Relaxed structures: W3MoO12

In W3MoO12, every W atom was replaced by S, Cr, Te or Re. Each began in the structure of W3MoO12, and the atoms and the lattice relaxed within its symmetry.

Re3MoO12 (Im-3m), held on the lattice of W3MoO12, relaxed in PBE (VASP):
{"group": "Im-3m", "cell": {"a": 7.661}, "sites": [["Mo", "2a", 0, 0, 0], ["O", "12d", 0, 0.25, 0.5], ["O", "12e", 0, 0, 0.252], ["Re", "6b", 0, 0, 0.5]]}
